Crystal record: Zr3SSeTe4 (P3m1)

This crystal was derived from Hf3SSeTe4 (P3m1; itself made from HfTe2 by substitution) by replacing Hf by Zr.

How was it computed?
We optimised the atoms and lattice with plane-wave rVV10 in the DFT code, keeping the symmetry. We then ran the hybrid HSE06 on the result. For comparison we relaxed it with r2SCAN+rVV10.

Computing times, on virtual CPUs of a shared AMD EPYC server
Method | k-points | One run
rVV10 | 10×10×2 | 65 s on 1 CPU
r2SCAN+rVV10 | 10×10×2 | 57 s on 1 CPU
HSE06 | 10×10×2 | 2.3 min on 8 CPUs
HISS | 10×10×2 | 2.5 min on 8 CPUs
One run is the wall time to compute the 9-atom cell from scratch, at fixed geometry with those k-points, plus any analysis of its bands, orbitals and charges, which differs between methods.

The formation energy's elemental references include the S8 molecule. HSE06 tends to make a metal's bands too wide and its moments too large, so a GGA is often nearer to measurement. The density of states is a broadened average over interpolated bands, and can be 20% or more from the value at the Fermi level itself. The geometry comes from the rVV10 functional, which tends to make lattice constants too large, by up to about 3%.

What does the calculation predict?
Formation energy (eV/atom): rVV10 gives −1.057, r2SCAN+rVV10 gives −1.273
Volume per atom (Å³): rVV10 gives 29.11, r2SCAN+rVV10 gives 28.74
Bulk modulus (GPa): rVV10 gives 31, r2SCAN+rVV10 gives 30
Density of states at E_F (states/eV per atom): rVV10 gives 0.24, HSE06 gives 0.11, r2SCAN+rVV10 gives 0.15
Shear modulus (GPa): rVV10 gives 19, r2SCAN+rVV10 gives 20

It has no band gap in rVV10, and the states at the Fermi level are mainly Zr d and Te p. It has none in HSE06 or HISS either.

What is known of its stability?
At 0 K, rVV10 finds no imaginary vibration at the zone centre.

Where are the atoms?
The crystal is trigonal, P3m1 (No. 156), with a = 3.919 Å, c = 19.695 Å. Its sites are S 1b (1/3, 2/3, 0.0799); Se 1c (2/3, 1/3, 0.5815); Te 1c (2/3, 1/3, 0.2368), 1b (1/3, 2/3, 0.4249), 1b (1/3, 2/3, 0.7540), 1c (2/3, 1/3, 0.9185); Zr 1a (0, 0, 0.0155), 1a (0, 0, 0.3309), 1a (0, 0, 0.6580).